Relaxed structures: Ti3Hf2C2N3

Biaxial strain was applied to Ti3Hf2C2N3 in the (010) plane. Positive strain is tensile. Indices refer to the conventional cell of the ordered crystal (Cm). The atoms and the rest of the lattice relaxed, so that the only stress is the imposed one.

Ti3Hf2C2N3 (Cm), -1.5% biaxial strain in the (010) plane, relaxed in PBEsol (Quantum ESPRESSO):
{"group": "Cm", "cell": {"a": 10.066, "b": 3.116, "c": 7.47, "beta": 118.95}, "sites": [["C", "2a", 0.0949, 0.5, 0.9022], ["C", "2a", 0.3995, 0, 0.1017], ["Hf", "2a", 0.0998, 0.5, 0.3964], ["Hf", "2a", 0.2004, 0, 0.8022], ["N", "2a", 0.2043, 0, 0.301], ["N", "2a", 0.3065, 0.5, 0.6997], ["N", "2a", 0.4939, 0.5, 0.4966], ["Ti", "2a", 0.2971, 0.5, 0.1944], ["Ti", "2a", 0.4047, 0, 0.6059], ["Ti", "2a", 0.4987, 0.5, 0.9998]]}

Ti3Hf2C2N3 (Cm), -3% biaxial strain in the (010) plane, relaxed in PBEsol (Quantum ESPRESSO):
{"group": "Cm", "cell": {"a": 9.913, "b": 3.145, "c": 7.356, "beta": 118.95}, "sites": [["C", "2a", 0.0949, 0.5, 0.9022], ["C", "2a", 0.3995, 0, 0.1017], ["Hf", "2a", 0.1006, 0.5, 0.3976], ["Hf", "2a", 0.1997, 0, 0.8013], ["N", "2a", 0.2043, 0, 0.3008], ["N", "2a", 0.3074, 0.5, 0.701], ["N", "2a", 0.4931, 0.5, 0.4955], ["Ti", "2a", 0.2978, 0.5, 0.195], ["Ti", "2a", 0.4037, 0, 0.6043], ["Ti", "2a", 0.4991, 0.5, 0.0007]]}

Ti3Hf2C2N3 (Cm), -4.5% biaxial strain in the (010) plane, relaxed in PBEsol (Quantum ESPRESSO):
{"group": "Cm", "cell": {"a": 9.759, "b": 3.177, "c": 7.243, "beta": 118.95}, "sites": [["C", "2a", 0.1006, 0.5, 0.8983], ["C", "2a", 0.4052, 0, 0.0978], ["Hf", "2a", 0.301, 0.5, 0.1997], ["Hf", "2a", 0.3987, 0, 0.6014], ["N", "2a", 0.0076, 0, 0.5056], ["N", "2a", 0.1916, 0, 0.2975], ["N", "2a", 0.2959, 0.5, 0.6995], ["Ti", "2a", 0.0005, 0, 0.9984], ["Ti", "2a", 0.0973, 0.5, 0.3972], ["Ti", "2a", 0.2017, 0, 0.8046]]}

Ti3Hf2C2N3 (Cm), -4.5% biaxial strain in the (010) plane, other dimensions held, relaxed in PBEsol (Quantum ESPRESSO):
{"group": "Cm", "cell": {"a": 9.759, "b": 3.09, "c": 7.243, "beta": 118.95}, "sites": [["C", "2a", 0.0945, 0.5, 0.9027], ["C", "2a", 0.3995, 0, 0.1017], ["Hf", "2a", 0.1009, 0.5, 0.3983], ["Hf", "2a", 0.1995, 0, 0.8006], ["N", "2a", 0.2048, 0, 0.3], ["N", "2a", 0.3085, 0.5, 0.7016], ["N", "2a", 0.4919, 0.5, 0.495], ["Ti", "2a", 0.2977, 0.5, 0.1951], ["Ti", "2a", 0.4032, 0, 0.6035], ["Ti", "2a", 0.4993, 0.5, 0.0014]]}
